Relaxed structures: InGa4P5

Hydrostatic pressure was applied to InGa4P5. The atoms and the lattice relaxed at each pressure.

InGa4P5 (R3m), relaxed in SCAN (VASP):
{"group": "R3m", "cell": {"a": 3.911, "c": 48.071}, "sites": [["Ga", "3a", 0, 0, 0.0025], ["Ga", "3a", 0, 0, 0.1975], ["Ga", "3a", 0, 0, 0.4007], ["Ga", "3a", 0, 0, 0.7992], ["In", "3a", 0, 0, 0.5995], ["P", "3a", 0, 0, 0.1485], ["P", "3a", 0, 0, 0.3515], ["P", "3a", 0, 0, 0.5468], ["P", "3a", 0, 0, 0.7501], ["P", "3a", 0, 0, 0.9537]]}

InGa4P5 (R3m), relaxed in PBE (CP2K):
{"group": "R3m", "cell": {"a": 3.966, "c": 48.767}, "sites": [["Ga", "3a", 0, 0, 0.0023], ["Ga", "3a", 0, 0, 0.1974], ["Ga", "3a", 0, 0, 0.401], ["Ga", "3a", 0, 0, 0.7991], ["In", "3a", 0, 0, 0.5995], ["P", "3a", 0, 0, 0.1484], ["P", "3a", 0, 0, 0.3518], ["P", "3a", 0, 0, 0.5467], ["P", "3a", 0, 0, 0.7502], ["P", "3a", 0, 0, 0.9536]]}

InGa4P5 (R3m), at 0.5 GPa, relaxed in PBEsol (Quantum ESPRESSO):
{"group": "R3m", "cell": {"a": 3.897, "c": 47.917}, "sites": [["Ga", "3a", 0, 0, 0.2009], ["Ga", "3a", 0, 0, 0.5992], ["Ga", "3a", 0, 0, 0.8026], ["Ga", "3a", 0, 0, 0.9974], ["In", "3a", 0, 0, 0.4005], ["P", "3a", 0, 0, 0.0462], ["P", "3a", 0, 0, 0.25], ["P", "3a", 0, 0, 0.4534], ["P", "3a", 0, 0, 0.6483], ["P", "3a", 0, 0, 0.8517]]}

InGa4P5 (R3m), at 0.5 GPa, relaxed in SCAN (VASP):
{"group": "R3m", "cell": {"a": 3.902, "c": 47.974}, "sites": [["Ga", "3a", 0, 0, 0.0025], ["Ga", "3a", 0, 0, 0.1974], ["Ga", "3a", 0, 0, 0.4007], ["Ga", "3a", 0, 0, 0.7993], ["In", "3a", 0, 0, 0.5995], ["P", "3a", 0, 0, 0.1485], ["P", "3a", 0, 0, 0.3516], ["P", "3a", 0, 0, 0.5468], ["P", "3a", 0, 0, 0.7501], ["P", "3a", 0, 0, 0.9537]]}

InGa4P5 (R3m), at 0.5 GPa, relaxed in PBE (CP2K):
{"group": "R3m", "cell": {"a": 3.956, "c": 48.659}, "sites": [["Ga", "3a", 0, 0, 0.2009], ["Ga", "3a", 0, 0, 0.599], ["Ga", "3a", 0, 0, 0.8026], ["Ga", "3a", 0, 0, 0.9977], ["In", "3a", 0, 0, 0.4005], ["P", "3a", 0, 0, 0.0464], ["P", "3a", 0, 0, 0.2498], ["P", "3a", 0, 0, 0.4533], ["P", "3a", 0, 0, 0.6482], ["P", "3a", 0, 0, 0.8516]]}

InGa4P5 (R3m), at 1 GPa, relaxed in PBEsol (Quantum ESPRESSO):
{"group": "R3m", "cell": {"a": 3.889, "c": 47.825}, "sites": [["Ga", "3a", 0, 0, 0.2009], ["Ga", "3a", 0, 0, 0.5992], ["Ga", "3a", 0, 0, 0.8026], ["Ga", "3a", 0, 0, 0.9974], ["In", "3a", 0, 0, 0.4006], ["P", "3a", 0, 0, 0.0462], ["P", "3a", 0, 0, 0.25], ["P", "3a", 0, 0, 0.4534], ["P", "3a", 0, 0, 0.6483], ["P", "3a", 0, 0, 0.8517]]}

InGa4P5 (R3m), at 1 GPa, relaxed in SCAN (VASP):
{"group": "R3m", "cell": {"a": 3.895, "c": 47.881}, "sites": [["Ga", "3a", 0, 0, 0.0025], ["Ga", "3a", 0, 0, 0.1974], ["Ga", "3a", 0, 0, 0.4008], ["Ga", "3a", 0, 0, 0.7993], ["In", "3a", 0, 0, 0.5995], ["P", "3a", 0, 0, 0.1484], ["P", "3a", 0, 0, 0.3516], ["P", "3a", 0, 0, 0.5467], ["P", "3a", 0, 0, 0.7501], ["P", "3a", 0, 0, 0.9538]]}

InGa4P5 (R3m), at 1 GPa, relaxed in PBE (CP2K):
{"group": "R3m", "cell": {"a": 3.947, "c": 48.557}, "sites": [["Ga", "3a", 0, 0, 0.2009], ["Ga", "3a", 0, 0, 0.599], ["Ga", "3a", 0, 0, 0.8026], ["Ga", "3a", 0, 0, 0.9977], ["In", "3a", 0, 0, 0.4005], ["P", "3a", 0, 0, 0.0464], ["P", "3a", 0, 0, 0.2498], ["P", "3a", 0, 0, 0.4533], ["P", "3a", 0, 0, 0.6482], ["P", "3a", 0, 0, 0.8516]]}

InGa4P5 (R3m), at 1.5 GPa, relaxed in PBEsol (Quantum ESPRESSO):
{"group": "R3m", "cell": {"a": 3.881, "c": 47.736}, "sites": [["Ga", "3a", 0, 0, 0.2009], ["Ga", "3a", 0, 0, 0.5991], ["Ga", "3a", 0, 0, 0.8026], ["Ga", "3a", 0, 0, 0.9974], ["In", "3a", 0, 0, 0.4006], ["P", "3a", 0, 0, 0.0461], ["P", "3a", 0, 0, 0.25], ["P", "3a", 0, 0, 0.4534], ["P", "3a", 0, 0, 0.6482], ["P", "3a", 0, 0, 0.8517]]}

InGa4P5 (R3m), at 1.5 GPa, relaxed in SCAN (VASP):
{"group": "R3m", "cell": {"a": 3.888, "c": 47.789}, "sites": [["Ga", "3a", 0, 0, 0.2007], ["Ga", "3a", 0, 0, 0.5992], ["Ga", "3a", 0, 0, 0.8027], ["Ga", "3a", 0, 0, 0.9975], ["In", "3a", 0, 0, 0.4005], ["P", "3a", 0, 0, 0.0462], ["P", "3a", 0, 0, 0.2499], ["P", "3a", 0, 0, 0.4533], ["P", "3a", 0, 0, 0.6484], ["P", "3a", 0, 0, 0.8516]]}

InGa4P5 (R3m), at 1.5 GPa, relaxed in PBE (CP2K):
{"group": "R3m", "cell": {"a": 3.938, "c": 48.466}, "sites": [["Ga", "3a", 0, 0, 0.2009], ["Ga", "3a", 0, 0, 0.5989], ["Ga", "3a", 0, 0, 0.8027], ["Ga", "3a", 0, 0, 0.9976], ["In", "3a", 0, 0, 0.4005], ["P", "3a", 0, 0, 0.0463], ["P", "3a", 0, 0, 0.2498], ["P", "3a", 0, 0, 0.4534], ["P", "3a", 0, 0, 0.6482], ["P", "3a", 0, 0, 0.8517]]}
